Computed properties of GaZrCN (R3m)

This crystal was derived from AlZrCN (R3m; itself made from VTiCN by substitution) by replacing Al by Ga.

Our DFT code relaxed the cell in r2SCAN, with our DFT code's soft PAW datasets, plane waves to 500 eV, Gaussian smearing of 0.1 eV. A copy was also relaxed with the hybrid HSE06 (our DFT code) and PBEsol (our DFT code).

Computing times, on virtual CPUs of a shared AMD EPYC server
Method | k-points | One run
r2SCAN (our DFT code) | 14×14×14 | 88 s on 1 CPU
r2SCAN (VASP) | 14×14×14 | not given
PBEsol (our DFT code) | 14×14×14 | 46 s on 1 CPU
r2SCAN+rVV10 (our DFT code) | 14×14×14 | 51 s on 1 CPU
OFR2 (VASP) | 14×14×14 | not given
HSE06 (our DFT code) | 13×13×13 | 49 s on 8 CPUs
RPA@r2SCAN (VASP) | n/a | not given
One run is the wall time to compute the 4-atom cell from scratch, at fixed geometry with those k-points, plus any analysis of its bands, orbitals and charges, which differs between methods. The RPA's time for a cell covers about twenty starts of its program, on the primitive cell and several k-meshes, which count as one run.

A machine-learned potential finds that this structure, once disturbed, distorts and gains at least 219 meV per atom. The formation energy's elemental references include diamond-cubic C.

Band gap (eV): r2SCAN gives 1.25, HSE06 gives 1.67, PBEsol gives 0.67
Formation energy (eV/atom): r2SCAN gives −0.504, HSE06 gives −0.418, PBEsol gives −0.406
Volume per atom (Å³): r2SCAN gives 13.22, HSE06 gives 12.89, PBEsol gives 12.11
Harmonic-mean electron mass (m_e): PBEsol gives 0.377
Harmonic-mean hole mass (m_e): PBEsol gives 0.28
Highest TO phonon at Γ (cm⁻¹): PBEsol gives 567

In r2SCAN the gap is indirect; the valence edge is mainly C p. Local-orbital LDA in the program SIESTA disagrees on the harmonic-mean electron mass, giving 0.715 m_e.

At 0 K, PBEsol finds it unstable against strain. The RPA's numerical error is about 5 meV per atom in a crystal with a clear gap and 15 in one without, or at times three times that, so it doesn't resolve smaller differences. In RPA@r2SCAN (VASP), at the r2SCAN geometry, this crystal's formation energy from the elements is −0.432 eV/atom.

The crystal is trigonal, R3m (No. 160, hexagonal axes), with a = 3.338 Å, c = 16.441 Å. Its sites are C 3a (0, 0, 0.0147); N 3a (0, 0, 0.5272); Ga 3a (0, 0, 0.7168); Zr 3a (0, 0, 0.2413). Zr has 3 N at 2.08 Å; Ga has 3 C at 2.01 Å.